Relaxed structures: HfSn3S8

One point defect at a time was put into HfSn3S8: S vacancy (site 1 of 8); Hf interstitial. The perfect cell has 48 atoms. Its lattice was held, and the atoms relaxed.

HfSn3S8 (P1), relaxed in PBE+D3(BJ):
48
Lattice="1.5592 -7.2958 -6.1657 -1.5606 -7.2958 6.1654 -12.0683 1.8228 0.1113" pbc="T T T"
S -1.763 -7.297 -4.862
S -4.889 -5.472 -4.553
S -7.95 -7.297 -4.248
Hf -9.607 -5.473 -3.627
Sn -3.712 -7.296 -3.166
Sn -3.711 -3.649 -3.166
S 0.789 -9.119 -3.13
S 0.789 -5.471 -3.129
S -2.542 -9.12 -1.769
S -2.542 -5.473 -1.769
S -2.541 -1.825 -1.769
S -5.677 -10.944 -1.479
S -5.676 -7.296 -1.479
S -5.676 -3.648 -1.479
S -8.717 -9.121 -1.203
S -8.717 -5.473 -1.203
S -8.717 -1.825 -1.203
Sn -10.401 -10.944 -0.554
Sn -10.401 -7.297 -0.554
Sn -10.401 -3.649 -0.554
Sn -10.4 -0.001 -0.554
Sn -4.502 -12.768 -0.083
Sn -4.501 -9.12 -0.083
Sn -4.501 -5.472 -0.083
Sn -4.501 -1.825 -0.083
S -0.007 -10.943 -0.003
S -0.006 -7.295 -0.003
S -0.006 -3.647 -0.003
S -3.323 -10.944 1.303
S -3.323 -7.297 1.303
S -3.322 -3.649 1.303
S -6.45 -9.12 1.613
S -6.449 -5.472 1.613
S -6.449 -1.825 1.613
S -9.51 -10.945 1.917
S -9.51 -7.297 1.917
S -9.509 -3.649 1.917
Hf -11.167 -9.12 2.538
Hf -11.167 -5.473 2.539
Hf -11.166 -1.825 2.539
S -0.771 -9.119 3.036
Sn -5.271 -7.296 2.999
S -0.77 -5.471 3.036
Sn -5.271 -3.649 3
S -4.102 -5.473 4.397
S -7.236 -7.296 4.687
S -10.277 -5.473 4.963
S -1.566 -7.295 6.163

A neutral S vacancy (site 1 of 8) in HfSn3S8 (P1), 48-atom cell, relaxed in PBE+D3(BJ):
47
Lattice="1.5592 -7.2958 -6.1657 -1.5606 -7.2958 6.1654 -12.0683 1.8228 0.1113" pbc="T T T"
S -10.515 -5.471 -6.014
S -1.723 -7.298 -4.841
S -4.88 -5.457 -4.528
S -7.925 -7.297 -4.253
Hf -9.581 -5.472 -3.62
Sn -3.681 -7.297 -3.158
Sn -3.661 -3.628 -3.186
S -11.262 -7.296 -3.003
S -11.272 -3.654 -3.005
S -2.532 -1.772 -1.796
S -2.51 -9.131 -1.749
S -2.513 -5.464 -1.744
S -5.705 -11.034 -1.544
S -5.673 -7.294 -1.461
S -5.707 -3.555 -1.545
S -8.702 -9.125 -1.223
S -8.708 -5.47 -1.213
S -8.715 -1.824 -1.223
Sn -10.4 -10.945 -0.551
Sn -10.4 -7.299 -0.548
Sn -10.41 -3.648 -0.55
Sn -10.399 0.003 -0.549
Sn -4.585 -9.265 -0.224
Sn -4.59 -5.325 -0.228
Sn -4.484 -12.778 -0.038
S -0.012 -10.95 0.027
S -0.025 -7.299 0.031
S -0.012 -3.638 0.034
Sn -4.484 -1.815 -0.037
S -3.28 -10.916 1.297
S -3.28 -3.682 1.295
S -6.42 -9.069 1.584
S -6.417 -5.526 1.582
S -6.44 -1.841 1.638
S -9.492 -10.935 1.908
S -9.506 -7.295 1.911
S -9.498 -3.658 1.903
Hf -11.164 -9.121 2.544
Hf -11.174 -5.472 2.539
Hf -11.146 -1.824 2.543
S -0.778 -9.118 3.045
S -0.771 -5.467 3.042
Sn -5.22 -3.67 2.981
Sn -5.495 -7.298 3.156
S -4.092 -5.528 4.368
S -7.346 -7.296 4.772
S -10.271 -5.47 4.939

A neutral Hf interstitial in HfSn3S8 (P1), 48-atom cell, relaxed in PBE+D3(BJ):
49
Lattice="1.5592 -7.2958 -6.1657 -1.5606 -7.2958 6.1654 -12.0683 1.8228 0.1113" pbc="T T T"
S 1.415 -7.392 -5.986
S -1.667 -7.318 -4.755
S -4.742 -5.464 -4.412
S -7.922 -7.262 -4.192
Hf -9.647 -5.508 -3.527
Sn -3.601 -7.349 -3.068
Hf -3.472 -3.641 -2.955
S -11.254 -7.331 -2.903
S -11.234 -3.628 -2.884
S -2.391 -9.104 -1.699
S -2.427 -5.476 -1.673
S -2.432 -1.8 -1.677
S -5.584 -3.634 -1.483
S -5.492 -10.932 -1.44
S -5.581 -7.317 -1.422
S -8.792 -9.097 -1.189
S -8.656 -5.485 -1.164
S -8.664 -1.761 -1.168
Sn -10.863 -10.919 -0.614
Sn -10.266 -3.625 -0.467
Sn -10.421 -7.24 -0.435
Sn -10.432 -0.008 -0.438
Sn -4.312 -12.782 0.02
Sn -4.319 -9.076 0.012
Sn -4.467 -5.453 -0.037
Sn -4.475 -1.808 -0.038
S -0.144 -10.79 0.169
S -12.042 -5.396 0.206
S -12.049 -1.856 0.205
Sn -7.571 -10.92 0.3
S -3.217 -3.622 1.316
S -3.233 -10.929 1.431
S -3.212 -7.252 1.389
S -6.363 -5.435 1.71
S -6.381 -1.834 1.7
S -6.294 -9.092 1.759
S -9.629 -10.917 1.932
S -9.485 -7.287 1.978
S -9.424 -3.626 2.021
Hf -11.218 -9.039 2.636
Hf -11.118 -5.433 2.558
Hf -11.115 -1.818 2.555
S -0.79 -5.444 2.94
Sn -5.082 -3.624 3.012
Sn -5.13 -7.214 3.097
S -12.824 -7.212 3.261
S -3.941 -5.439 4.471
S -7.122 -7.234 4.735
S -10.356 -5.45 4.979
